Relaxed structures: Ga2AlPAs2

A uniaxial stress strained Ga2AlPAs2 along [100]. Positive strain is tensile. Indices refer to the conventional cell of the ordered crystal (I-4m2). The atoms and the rest of the lattice relaxed, so that the only stress is the imposed one.

Ga2AlPAs2 (I-4m2), -0.75% uniaxial strain along [100], relaxed in PBEsol (VASP):
{"group": "Imm2", "cell": {"a": 3.924, "b": 3.955, "c": 16.84}, "sites": [["Al", "2b", 0, 0.5, 0.5002], ["As", "2a", 0, 0, 0.5854], ["As", "2a", 0, 0, 0.9142], ["Ga", "2b", 0, 0.5, 0.1712], ["Ga", "2b", 0, 0.5, 0.8292], ["P", "2a", 0, 0, 0.2498]]}

Ga2AlPAs2 (I-4m2), +0.75% uniaxial strain along [100], relaxed in PBEsol (VASP):
{"group": "Imm2", "cell": {"a": 3.954, "b": 3.984, "c": 16.725}, "sites": [["Al", "2b", 0, 0.5, 0.5002], ["As", "2a", 0, 0, 0.5854], ["As", "2a", 0, 0, 0.9142], ["Ga", "2b", 0, 0.5, 0.1712], ["Ga", "2b", 0, 0.5, 0.8292], ["P", "2a", 0, 0, 0.2498]]}

Ga2AlPAs2 (I-4m2), +1.5% uniaxial strain along [100], relaxed in PBEsol (VASP):
{"group": "Imm2", "cell": {"a": 3.953, "b": 4.013, "c": 16.667}, "sites": [["Al", "2b", 0, 0.5, 0.5004], ["As", "2a", 0, 0, 0.5851], ["As", "2a", 0, 0, 0.9141], ["Ga", "2b", 0, 0.5, 0.1713], ["Ga", "2b", 0, 0.5, 0.8294], ["P", "2a", 0, 0, 0.2497]]}

Ga2AlPAs2 (I-4m2), +1.5% uniaxial strain along [100], other dimensions held, relaxed in PBEsol (VASP):
{"group": "Imm2", "cell": {"a": 3.954, "b": 4.013, "c": 16.782}, "sites": [["Al", "2b", 0, 0.5, 0.5004], ["As", "2a", 0, 0, 0.5852], ["As", "2a", 0, 0, 0.9141], ["Ga", "2b", 0, 0.5, 0.1713], ["Ga", "2b", 0, 0.5, 0.8294], ["P", "2a", 0, 0, 0.2497]]}
